Zr4Ni5Pt3Sn4 (P-43m)

This crystal was built from ZrPd2Sn (Fm-3m) by replacing 37.5% of the Pd by Ag in an ordered pattern, then replacing Pd by Ni, then replacing Ag by Pt.

We optimised the atoms and lattice with plane-wave r2SCAN in our DFT code, keeping the symmetry. We then ran the hybrid HSE06 (our DFT code) on the result. For comparison we relaxed it with PBEsol (our DFT code) and the machine-learned potential PET-OMat-S.

Computing times, on virtual CPUs of a shared AMD EPYC server
Method | k-points | One run
r2SCAN (our DFT code) | 5×5×5 | 79 s on 1 CPU
r2SCAN (GPAW) | 5×5×5 | not given
PBEsol (our DFT code) | 5×5×5 | 47 s on 1 CPU
r2SCAN+rVV10 (our DFT code) | 5×5×5 | 62 s on 1 CPU
HSE06 (our DFT code) | 5×5×5 | 88 s on 8 CPUs
PET-OMat-S | n/a | under 1 s on 1 CPU
One run is the wall time to compute the 16-atom cell from scratch, at fixed geometry with those k-points, plus any analysis of its bands, orbitals and charges, which differs between methods.

A machine-learned potential finds that this structure, once disturbed, distorts and gains at least 10 meV per atom. The properties listed below are for a state with no moment on Ni. HSE06 tends to make a metal's bands too wide and its moments too large, so a GGA is often nearer to measurement. The density of states is a broadened average over interpolated bands, and can be 20% or more from the value at the Fermi level itself.

Cubic, P-43m (No. 215), with a = 6.424 Å
Zr 4e (0.247, 0.247, 0.753)
Ni 3d (0, 0, 1/2), 1b (1/2, 1/2, 1/2), 1a (0, 0, 0)
Pt 3c (0, 1/2, 1/2)
Sn 4e (0.243, 0.243, 0.243)

Formation energy (eV/atom): r2SCAN gives −0.602, PBEsol gives −0.625, PET-OMat-S gives −0.594
Volume per atom (Å³): r2SCAN gives 16.57, PBEsol gives 16.28, PET-OMat-S gives 16.83
Density of states within 0.4 eV of E_F (states/eV per atom): r2SCAN gives 0.55, HSE06 gives 0.35, PBEsol gives 0.59
Highest phonon at Γ (cm⁻¹): PBEsol gives 208, PET-OMat-S gives 202

It has no band gap in r2SCAN. It has none in HSE06 either. VdW-DF2 in the program VASP disagrees on the volume per atom, giving 18.34 Å³.

At 0 K, PBEsol finds it unstable, with imaginary vibration at the zone centre (down to 61i cm⁻¹).